Relaxed structures: Y4SeO2

Biaxial strain was applied to Y4SeO2 in the (11-20) plane. Positive strain is tensile. Indices refer to the conventional cell of the ordered crystal (R-3m). The atoms and the rest of the lattice relaxed, so that the only stress is the imposed one.

Y4SeO2 (R-3m), relaxed in HSE06:
{"group": "R-3m", "cell": {"a": 3.631, "c": 35.808}, "sites": [["O", "6c", 0, 0, 0.418], ["Se", "3a", 0, 0, 0], ["Y", "6c", 0, 0, 0.1258], ["Y", "6c", 0, 0, 0.2789]]}

Y4SeO2 (R-3m), -0.5% biaxial strain in the (11-20) plane, relaxed in r2SCAN:
{"group": "C2/m", "cell": {"a": 6.273, "b": 3.652, "c": 12.081, "beta": 99.97}, "sites": [["O", "4i", 0.0821, 0.5, 0.7441], ["Se", "2a", 0, 0, 0], ["Y", "4i", 0.1267, 0, 0.3773], ["Y", "4i", 0.2206, 0.5, 0.1634]]}

Y4SeO2 (R-3m), -0.5% biaxial strain in the (11-20) plane, relaxed in PBEsol:
{"group": "C2/m", "cell": {"a": 6.174, "b": 3.594, "c": 12.026, "beta": 99.85}, "sites": [["O", "4i", 0.0802, 0.5, 0.7388], ["Se", "2a", 0, 0, 0], ["Y", "4i", 0.1259, 0, 0.3761], ["Y", "4i", 0.2203, 0.5, 0.1628]]}

Y4SeO2 (R-3m), -0.5% biaxial strain in the (11-20) plane, relaxed in HSE06:
{"group": "C2/m", "cell": {"a": 6.257, "b": 3.642, "c": 12.058, "beta": 99.96}, "sites": [["O", "4i", 0.0827, 0.5, 0.7455], ["Se", "2a", 0, 0, 0], ["Y", "4i", 0.1269, 0, 0.3775], ["Y", "4i", 0.2206, 0.5, 0.1634]]}

Y4SeO2 (R-3m), +0.5% biaxial strain in the (11-20) plane, relaxed in r2SCAN:
{"group": "C2/m", "cell": {"a": 6.336, "b": 3.629, "c": 12.203, "beta": 99.97}, "sites": [["O", "4i", 0.0808, 0.5, 0.7448], ["Se", "2a", 0, 0, 0], ["Y", "4i", 0.1245, 0, 0.3767], ["Y", "4i", 0.2216, 0.5, 0.1631]]}

Y4SeO2 (R-3m), +0.5% biaxial strain in the (11-20) plane, relaxed in PBEsol:
{"group": "C2/m", "cell": {"a": 6.236, "b": 3.571, "c": 12.147, "beta": 99.85}, "sites": [["O", "4i", 0.0792, 0.5, 0.7393], ["Se", "2a", 0, 0, 0], ["Y", "4i", 0.1245, 0, 0.3754], ["Y", "4i", 0.2214, 0.5, 0.1625]]}

Y4SeO2 (R-3m), +0.5% biaxial strain in the (11-20) plane, relaxed in HSE06:
{"group": "C2/m", "cell": {"a": 6.32, "b": 3.62, "c": 12.179, "beta": 99.96}, "sites": [["O", "4i", 0.0813, 0.5, 0.7464], ["Se", "2a", 0, 0, 0], ["Y", "4i", 0.1244, 0, 0.377], ["Y", "4i", 0.2216, 0.5, 0.1632]]}

Y4SeO2 (R-3m), +1% biaxial strain in the (11-20) plane, relaxed in r2SCAN:
{"group": "C2/m", "cell": {"a": 6.368, "b": 3.618, "c": 12.263, "beta": 99.97}, "sites": [["O", "4i", 0.0803, 0.5, 0.7453], ["Se", "2a", 0, 0, 0], ["Y", "4i", 0.1231, 0, 0.3764], ["Y", "4i", 0.222, 0.5, 0.163]]}

Y4SeO2 (R-3m), +1% biaxial strain in the (11-20) plane, relaxed in PBEsol:
{"group": "C2/m", "cell": {"a": 6.267, "b": 3.56, "c": 12.208, "beta": 99.85}, "sites": [["O", "4i", 0.0787, 0.5, 0.7396], ["Se", "2a", 0, 0, 0], ["Y", "4i", 0.1235, 0, 0.375], ["Y", "4i", 0.2219, 0.5, 0.1624]]}

Y4SeO2 (R-3m), +1% biaxial strain in the (11-20) plane, relaxed in HSE06:
{"group": "C2/m", "cell": {"a": 6.351, "b": 3.609, "c": 12.24, "beta": 99.96}, "sites": [["O", "4i", 0.0805, 0.5, 0.7469], ["Se", "2a", 0, 0, 0], ["Y", "4i", 0.1231, 0, 0.3767], ["Y", "4i", 0.2221, 0.5, 0.1631]]}

Y4SeO2 (R-3m), +1% biaxial strain in the (11-20) plane, other dimensions held, relaxed in r2SCAN:
{"group": "C2/m", "cell": {"a": 6.368, "b": 3.64, "c": 12.263, "beta": 99.97}, "sites": [["O", "4i", 0.081, 0.5, 0.7459], ["Se", "2a", 0, 0, 0], ["Y", "4i", 0.1239, 0, 0.3763], ["Y", "4i", 0.2216, 0.5, 0.163]]}

Y4SeO2 (R-3m), +1% biaxial strain in the (11-20) plane, other dimensions held, relaxed in PBEsol:
{"group": "C2/m", "cell": {"a": 6.267, "b": 3.582, "c": 12.208, "beta": 99.85}, "sites": [["O", "4i", 0.0792, 0.5, 0.7401], ["Se", "2a", 0, 0, 0], ["Y", "4i", 0.1242, 0, 0.3748], ["Y", "4i", 0.2216, 0.5, 0.1624]]}

Y4SeO2 (R-3m), +1% biaxial strain in the (11-20) plane, other dimensions held, relaxed in HSE06:
{"group": "C2/m", "cell": {"a": 6.351, "b": 3.631, "c": 12.24, "beta": 99.96}, "sites": [["O", "4i", 0.0814, 0.5, 0.7476], ["Se", "2a", 0, 0, 0], ["Y", "4i", 0.124, 0, 0.3767], ["Y", "4i", 0.2217, 0.5, 0.163]]}
